Relaxed structures: TaSiCSn

Hydrostatic pressure was applied to TaSiCSn. The atoms and the lattice relaxed at each pressure.

TaSiCSn (P3m1), at 5 GPa, relaxed in PBEsol (VASP):
{"group": "P3m1", "cell": {"a": 3.101, "c": 22.886}, "sites": [["C", "1b", "1/3", "2/3", 0.6828], ["C", "1c", "2/3", "1/3", 0.2417], ["C", "1c", "2/3", "1/3", 0.5754], ["Si", "1b", "1/3", "2/3", 0.7633], ["Si", "1c", "2/3", "1/3", 0.3189], ["Si", "1c", "2/3", "1/3", 0.6546], ["Sn", "1a", 0, 0, 0.5256], ["Sn", "1a", 0, 0, 0.9687], ["Sn", "1b", "1/3", "2/3", 0.1928], ["Ta", "1a", 0, 0, 0.4039], ["Ta", "1a", 0, 0, 0.8463], ["Ta", "1b", "1/3", "2/3", 0.0724]]}

TaSiCSn (P3m1), at 10 GPa, relaxed in PBEsol (VASP):
{"group": "P3m1", "cell": {"a": 3.064, "c": 22.75}, "sites": [["C", "1b", "1/3", "2/3", 0.6831], ["C", "1c", "2/3", "1/3", 0.2417], ["C", "1c", "2/3", "1/3", 0.5756], ["Si", "1b", "1/3", "2/3", 0.7635], ["Si", "1c", "2/3", "1/3", 0.3189], ["Si", "1c", "2/3", "1/3", 0.6547], ["Sn", "1a", 0, 0, 0.5251], ["Sn", "1a", 0, 0, 0.9686], ["Sn", "1b", "1/3", "2/3", 0.1918], ["Ta", "1a", 0, 0, 0.4042], ["Ta", "1a", 0, 0, 0.8469], ["Ta", "1b", "1/3", "2/3", 0.0721]]}

TaSiCSn (P3m1), at 15 GPa, relaxed in PBEsol (VASP):
{"group": "P3m1", "cell": {"a": 3.029, "c": 22.641}, "sites": [["C", "1b", "1/3", "2/3", 0.6835], ["C", "1c", "2/3", "1/3", 0.2417], ["C", "1c", "2/3", "1/3", 0.5759], ["Si", "1b", "1/3", "2/3", 0.7637], ["Si", "1c", "2/3", "1/3", 0.319], ["Si", "1c", "2/3", "1/3", 0.6549], ["Sn", "1a", 0, 0, 0.5246], ["Sn", "1a", 0, 0, 0.9685], ["Sn", "1b", "1/3", "2/3", 0.1908], ["Ta", "1a", 0, 0, 0.4045], ["Ta", "1a", 0, 0, 0.8474], ["Ta", "1b", "1/3", "2/3", 0.0718]]}

TaSiCSn (P3m1), at 20 GPa, relaxed in PBEsol (VASP):
{"group": "P3m1", "cell": {"a": 2.998, "c": 22.549}, "sites": [["C", "1b", "1/3", "2/3", 0.6839], ["C", "1c", "2/3", "1/3", 0.2417], ["C", "1c", "2/3", "1/3", 0.5762], ["Si", "1b", "1/3", "2/3", 0.7639], ["Si", "1c", "2/3", "1/3", 0.319], ["Si", "1c", "2/3", "1/3", 0.6551], ["Sn", "1a", 0, 0, 0.5241], ["Sn", "1a", 0, 0, 0.9683], ["Sn", "1b", "1/3", "2/3", 0.1899], ["Ta", "1a", 0, 0, 0.4047], ["Ta", "1a", 0, 0, 0.8478], ["Ta", "1b", "1/3", "2/3", 0.0715]]}
